Crystal record: RbNaRuF6 (P312)

RbNaRuF6 was built from RbNaIrF6 (P312) by replacing Ir by Ru.

Our DFT code relaxed the cell in PBEsol, with our DFT code's soft PAW datasets, plane waves to 420 eV, Gaussian smearing of 0.1 eV. A copy was also relaxed with the machine-learned potential SevenNet-0 and r2SCAN (our DFT code).

Computing times, on virtual CPUs of a shared AMD EPYC server
Method | k-points | One run
PBEsol (our DFT code) | 6×6×5 | 73 s on 1 CPU
r2SCAN (our DFT code) | 6×6×5 | 50 s on 1 CPU
SevenNet-0 | n/a | under 1 s on 1 CPU
PBEsol+DMFT (w2dynamics) | 8×8×6 | not given
One run is the wall time to compute the 9-atom cell from scratch, at fixed geometry with those k-points, plus any analysis of its bands, orbitals and charges, which differs between methods. DMFT's k-points and times are for primitive cells, which can have fewer atoms, and one run covers its bands and all the iterations of its loop.

PBEsol often misses the gap of magnetic compounds like this one. Bulk RbNaRuF6 was computed with parallel spins. At its relaxed geometry under PBEsol, the lower of two antiparallel starts ends within 15 meV per magnetic atom, so the true order is left open. A review of the runs doubts the band gap from r2SCAN (our DFT code), as the run may have ended in a false, metastable or unconverged electronic or spin state.

The crystal is trigonal (P312). Its primitive cell in fractional coordinates:
a, b, c = 5.718, 5.718, 5.822 Å; α, β, γ = 90°, 90°, 120°
F 0.3946 0.0507 0.6875
F 0.9493 0.3439 0.6875
F 0.6561 0.6054 0.6875
F 0.9493 0.6054 0.3125
F 0.6561 0.0507 0.3125
F 0.3946 0.3439 0.3125
Na 0.3333 0.6667 0.5
Rb 0 0 0
Ru 0.6667 0.3333 0.5

Method | Formation energy (eV/atom) | Spin moment per atom (μB) | Volume per atom (Å³) | Bulk modulus (GPa)
PBEsol | −2.284 | 0.22 | 18.32 | 22
SevenNet-0 | n/a | n/a | 18.77 | 22
r2SCAN | −2.521 | 0.22 | 18.27 | n/a

It has no band gap in PBEsol. Local-orbital LDA in the program SIESTA disagrees on the volume per atom, giving 16.89 Å³. The hybrid HSE06 in our DFT code has no result, as its electronic state failed the program's own checks. The hybrid HISS in our DFT code has no result, as its electronic state failed the program's own checks. Dynamical mean-field theory (PBEsol+DMFT in w2dynamics; U = 4.8 eV and J = 0.62 eV on Ru d; a static U of 12 eV on F p) describes the paramagnet at 600 K. Such results depend on U and J, and a gap is typically 0.6 eV off. The paramagnet is an insulator, whose states are 85% Ru d just below the gap and 88% just above. It has a gap of about 1.1 eV and unscreened d moments of up to 1.8 μB.

At 0 K, PBEsol finds no imaginary vibration at the zone centre, though r2SCAN finds it unstable, with imaginary vibration at the zone centre (down to 1002i cm⁻¹).